Computed properties of Mn2CuSi (F-43m)

This crystal was built from Mn2FeSi (F-43m) by replacing Fe by Cu.

How was it computed?
PBEsol: plane-wave DFT (GPAW), gave the structure
SevenNet-l3i5: machine-learned potential, relaxed for itself
OFR2: meta-GGA DFT (VASP), relaxed for itself

Computing times, on virtual CPUs of a shared Intel Xeon server
Method | k-points | One run
PBEsol (GPAW) | 11×11×11 | 1.7 min on 4 CPUs
OFR2 (VASP) | 11×11×11 | not given
HSE06 (VASP) | 10×10×10 | not given
SevenNet-l3i5 | n/a | under 1 s on 1 CPU
PBEsol+DMFT (w2dynamics) | 18×18×18 | not given
One run is the wall time to compute the 4-atom cell from scratch, at fixed geometry with those k-points, plus any analysis of its bands, orbitals and charges, which differs between methods. HSE06 (VASP) takes its exact exchange from every second k-point along each axis. DMFT's k-points and times are for primitive cells, which can have fewer atoms, and one run covers its bands and all the iterations of its loop.

The formation energy's elemental references include antiferromagnetic fcc Mn. The Fermi velocity is from interpolated bands, which at times puts it 10 to 20% too low. OFR2 is an orbital-free form of r2SCAN, made for metals, which takes the density's Laplacian in place of the kinetic energy density. The density of states is a broadened average over interpolated bands, and can be 20% or more from the value at the Fermi level itself. The spins were started parallel, and another order may lie lower.

Where are the atoms?
The crystal is cubic (F-43m). Its primitive cell in JSON:
{"lattice_angstrom": [[0.0, 2.8334, 2.8334], [2.8334, 0.0, 2.8334], [2.8334, 2.8334, 0.0]], "species": ["Si", "Mn", "Mn", "Cu"], "fractional": [[0.25, 0.25, 0.25], [0.0, 0.0, 0.0], [0.75, 0.75, 0.75], [0.5, 0.5, 0.5]]}

What does the calculation predict?
Property | Method and value
Formation energy (eV/atom) | SevenNet-l3i5 gives −0.061
Spin moment per atom (μB) | OFR2 gives 0.87
Volume per atom (Å³) | SevenNet-l3i5 gives 11.42
Density of states at E_F (states/eV per atom) | OFR2 gives 0.87
Mean Fermi velocity (10⁵ m/s) | OFR2 gives 2.1

Dynamical mean-field theory (PBEsol+DMFT in w2dynamics; U = 6 eV and J = 0.76 eV on Mn d) describes the paramagnet at 600 K. Such results depend on U and J. The paramagnet is a bad metal, in which d electrons of Mn scatter too strongly to form quasiparticles, so it has no mass enhancement. It has unscreened d moments of up to 2.4 μB.

What is known of its stability?
At 0 K, SevenNet-l3i5 finds it unstable against strain.